Magnetic moments of Mn2TaSi2 (Pbcm)

The starting structure is that of Fe2HfSi2 (Pbcm), with Fe replaced by Mn, and Hf replaced by Ta.

Method
VASP relaxed the atoms and the lattice in PBE, with PBE PAW potentials (Si, Mn_pv, Ta_pv), a 520 eV cutoff, Gaussian smearing of 0.1 eV and 4×4×5 k-points along the computed cell's own vectors. The spins are collinear and spin–orbit coupling is left out, so no moment has an orbital part. An atom's moment is the part within a sphere round it, so the atoms' moments needn't add up to the cell's. In a test, such moments on V to Ni lay typically 0.2 to 0.4 μB from measured ordered moments. In a test, a search of spin orders like the one below ended with antiparallel spins for three in four known antiferromagnets, and with parallel ones for seven in eight ferromagnets.

Computing times, on virtual CPUs of a shared Intel Xeon server
Method | k-points | Work | Runs | Total CPU time
PBE (VASP) | 4×4×5 | 1 cell of 20 atoms, relaxed | 6 | 5.1 h
A total includes any relaxation, mostly from another method's geometry, and further runs for band edges, spin states, other properties or references, whose cells and meshes can differ.

The PBE formation energy is against the pure elements, each relaxed by the same method, and has no fitted corrections. In a test on known compounds, such values lay typically 0.05 eV per atom from measured enthalpies, and over 0.18 in one case of ten. It doesn't show whether the crystal is stable against other compounds.

Structure
The crystal is orthorhombic (Pbcm). Its 20-atom cell in extended XYZ format, in Å:
20
Lattice="7.338 0 0 0 7.0928 0 0 0 4.941" pbc="T T T"
Si 4.252 3.885 3.706
Si 3.086 3.208 1.235
Si 3.086 0.339 3.706
Si 4.252 6.754 1.235
Si 0.353 5.32 0
Si 6.985 1.773 2.47
Si 6.985 1.773 0
Si 0.353 5.32 2.47
Mn 6.494 3.635 3.706
Mn 0.844 3.458 1.235
Mn 0.844 0.088 3.706
Mn 6.494 7.005 1.235
Mn 2.794 5.32 0
Mn 4.544 1.773 2.47
Mn 4.544 1.773 0
Mn 2.794 5.32 2.47
Ta 5.48 6.322 3.706
Ta 1.858 0.771 1.235
Ta 1.858 2.776 3.706
Ta 5.48 4.317 1.235

Spin moments in μB, in the same order of atoms:
PBE: 0.00 0.00 0.00 0.00 −0.01 0.01 0.01 −0.01 −0.26 0.26 0.26 −0.26 1.64 −1.64 −1.64 1.64 0.02 −0.02 −0.02 0.02

Results
Net spin moment of the 20-atom cell: PBE gives 0.00 μB
Formation energy: PBE gives −0.483 eV/atom
Volume: PBE gives 12.86 Å³ per atom

In PBE the state given has antiparallel spins that cancel, and a gap at the computed k-points. Its spins started with sizes of 4 μB on some of the Mn. The crystal was first relaxed from a start with parallel spins, and two other patterns of signs were then tried at that geometry. The lower lay 20 meV per atom of Mn below the first state, so it was relaxed in its turn and is the one given. The first had antiparallel spins that don't cancel, with a net moment of 4.24 μB for this cell. An order that wasn't tried may lie lower. The relaxation kept the symmetry of the atoms and their starting spins. Any distortions of under 0.02 Å were then averaged out.